Relaxed structures: Zn2Hg2Se3Te

Hydrostatic pressure was applied to Zn2Hg2Se3Te. The atoms and the lattice relaxed at each pressure.

Zn2Hg2Se3Te (Pm), at 2 GPa, relaxed in PBEsol:
{"group": "Pm", "cell": {"a": 6.949, "b": 4.151, "c": 7.173, "beta": 90.03}, "sites": [["Hg", "1a", 0.4807, 0, 0.6508], ["Hg", "1b", 0.4799, 0.5, 0.177], ["Se", "1a", 0.1087, 0, 0.6648], ["Se", "1a", 0.6489, 0, 0.3278], ["Se", "1b", 0.1063, 0.5, 0.1736], ["Te", "1b", 0.6509, 0.5, 0.8344], ["Zn", "1a", 0.9978, 0, 0.3352], ["Zn", "1b", 0.0233, 0.5, 0.8364]]}

Zn2Hg2Se3Te (Pm), at 4 GPa, relaxed in PBEsol:
{"group": "Pm", "cell": {"a": 6.903, "b": 4.103, "c": 7.079, "beta": 90.04}, "sites": [["Hg", "1a", 0.4793, 0, 0.6486], ["Hg", "1b", 0.4774, 0.5, 0.1757], ["Se", "1a", 0.1087, 0, 0.6665], ["Se", "1a", 0.6505, 0, 0.3254], ["Se", "1b", 0.1056, 0.5, 0.1756], ["Te", "1b", 0.6527, 0.5, 0.8332], ["Zn", "1a", 0.998, 0, 0.337], ["Zn", "1b", 0.0243, 0.5, 0.8381]]}

Zn2Hg2Se3Te (Pm), at 6 GPa, relaxed in PBEsol:
{"group": "Pm", "cell": {"a": 6.797, "b": 4.133, "c": 6.843, "beta": 90.07}, "sites": [["Hg", "1a", 0.4737, 0, 0.6113], ["Hg", "1b", 0.4711, 0.5, 0.1384], ["Se", "1a", 0.1126, 0, 0.7044], ["Se", "1a", 0.6552, 0, 0.2873], ["Se", "1b", 0.1061, 0.5, 0.2157], ["Te", "1b", 0.658, 0.5, 0.7959], ["Zn", "1a", 0.9946, 0, 0.3727], ["Zn", "1b", 0.0252, 0.5, 0.8743]]}

Zn2Hg2Se3Te (Pm), at 8 GPa, relaxed in PBEsol:
{"group": "Pm", "cell": {"a": 6.311, "b": 4.347, "c": 6.545, "beta": 95.79}, "sites": [["Hg", "1a", 0.4182, 0, 0.4929], ["Hg", "1b", 0.8359, 0.5, 0.4651], ["Se", "1a", 0.2614, 0, 0.1189], ["Se", "1a", 0.8033, 0, 0.6861], ["Se", "1b", 0.7408, 0.5, 0.084], ["Te", "1b", 0.2473, 0.5, 0.6624], ["Zn", "1a", 0.5889, 0, 0.9693], ["Zn", "1b", 0.1043, 0.5, 0.0179]]}
